Relaxed structures: NaAuBr2

Hydrostatic pressure was applied to NaAuBr2. The atoms and the lattice relaxed at each pressure.

NaAuBr2 (R-3m), unstable to distortion according to a learned potential, relaxed in WC (SIESTA):
{"group": "R-3m", "cell": {"a": 4.289, "c": 18.572}, "sites": [["Au", "3b", 0, 0, 0.5], ["Br", "6c", 0, 0, 0.2446], ["Na", "3a", 0, 0, 0]]}

NaAuBr2 (R-3m), at 0.5 GPa, relaxed in r2SCAN (VASP) (doubtful):
{"group": "R-3m", "cell": {"a": 4.225, "c": 19.236}, "sites": [["Au", "3b", 0, 0, 0.5], ["Br", "6c", 0, 0, 0.2469], ["Na", "3a", 0, 0, 0]]}

NaAuBr2 (R-3m), at 0.5 GPa, relaxed in PBEsol (VASP):
{"group": "R-3m", "cell": {"a": 4.215, "c": 18.73}, "sites": [["Au", "3b", 0, 0, 0.5], ["Br", "6c", 0, 0, 0.2443], ["Na", "3a", 0, 0, 0]]}

NaAuBr2 (R-3m), at 0.5 GPa, relaxed in WC (SIESTA):
{"group": "R-3m", "cell": {"a": 4.281, "c": 18.369}, "sites": [["Au", "3b", 0, 0, 0.5], ["Br", "6c", 0, 0, 0.245], ["Na", "3a", 0, 0, 0]]}

NaAuBr2 (R-3m), at 1 GPa, relaxed in r2SCAN (VASP):
{"group": "R-3m", "cell": {"a": 4.212, "c": 19.095}, "sites": [["Au", "3b", 0, 0, 0.5], ["Br", "6c", 0, 0, 0.2473], ["Na", "3a", 0, 0, 0]]}

NaAuBr2 (R-3m), at 1 GPa, relaxed in PBEsol (VASP):
{"group": "R-3m", "cell": {"a": 4.204, "c": 18.567}, "sites": [["Au", "3b", 0, 0, 0.5], ["Br", "6c", 0, 0, 0.2447], ["Na", "3a", 0, 0, 0]]}

NaAuBr2 (R-3m), at 1 GPa, relaxed in WC (SIESTA):
{"group": "R-3m", "cell": {"a": 4.275, "c": 18.164}, "sites": [["Au", "3b", 0, 0, 0.5], ["Br", "6c", 0, 0, 0.2454], ["Na", "3a", 0, 0, 0]]}

NaAuBr2 (R-3m), at 2 GPa, relaxed in r2SCAN (VASP):
{"group": "R-3m", "cell": {"a": 4.189, "c": 18.818}, "sites": [["Au", "3b", 0, 0, 0.5], ["Br", "6c", 0, 0, 0.2478], ["Na", "3a", 0, 0, 0]]}

NaAuBr2 (R-3m), at 2 GPa, relaxed in PBEsol (VASP):
{"group": "R-3m", "cell": {"a": 4.188, "c": 18.258}, "sites": [["Au", "3b", 0, 0, 0.5], ["Br", "6c", 0, 0, 0.2454], ["Na", "3a", 0, 0, 0]]}

NaAuBr2 (R-3m), at 2 GPa, relaxed in WC (SIESTA):
{"group": "R-3m", "cell": {"a": 4.264, "c": 17.796}, "sites": [["Au", "3b", 0, 0, 0.5], ["Br", "6c", 0, 0, 0.2461], ["Na", "3a", 0, 0, 0]]}
